Computed properties of SrLaIn (P63/mmc)

The starting structure is a calculated one from the Alexandria database (agm003147905).

The geometry is from r2SCAN (our DFT code, 500 eV cutoff) under symmetry constraints. Values from PBEsol (our DFT code) and the machine-learned potential PET-MAD-S 1.6 follow a separate relaxation.

Computing times, on virtual CPUs of a shared AMD EPYC server
Method | k-points | One run
r2SCAN (our DFT code) | 5×5×4 | 32 s on 1 CPU
r2SCAN (VASP) | 5×5×4 | not given
PBEsol (our DFT code) | 5×5×4 | 20 s on 1 CPU
mBEEF (VASP) | 5×5×4 | not given
r2SCAN+SOC (our DFT code) | 5×5×4 | 41 s on 2 CPUs
N12-SX (VASP) | 3×3×2 | not given
HSE06 (VASP) | 3×3×2 | not given
HSE06 (our DFT code) | 3×3×2 | 43 s on 1 CPU
PET-MAD-S 1.6 | n/a | under 1 s on 1 CPU
One run is the wall time to compute the 6-atom cell from scratch, at fixed geometry with those k-points, plus any analysis of its bands, orbitals and charges, which differs between methods. Semilocal runs correct the energies, forces and stresses of N12-SX (VASP), HSE06 (VASP) and HSE06 (our DFT code) for a coarse k-mesh, and a single run's time leaves them out.

The crystal is hexagonal (P63/mmc). Its primitive cell in POSCAR format:
SrLaIn
1.0
5.6997 0 0
-2.8499 4.9361 0
0 0 7.3976
Sr In La
2 2 2
Direct
0 0 0
0 0 0.5
0.3333 0.6667 0.75
0.6667 0.3333 0.25
0.3333 0.6667 0.25
0.6667 0.3333 0.75

At 0 K, PBEsol finds no imaginary vibration at the zone centre.

Property | r2SCAN | PBEsol | PET-MAD-S 1.6
Formation energy (eV/atom) | −0.504 | −0.388 | −0.481
Volume per atom (Å³) | 34.69 | 32.95 | 33.94
Bulk modulus (GPa) | n/a | 36 | 35
Shear modulus (GPa) | n/a | 25 | 25
Debye temperature from elasticity (K) | n/a | 213 | 215
Highest TO phonon at Γ (cm⁻¹) | n/a | 151 | 142

It has no band gap in r2SCAN. It has none in N12-SX or HSE06 either.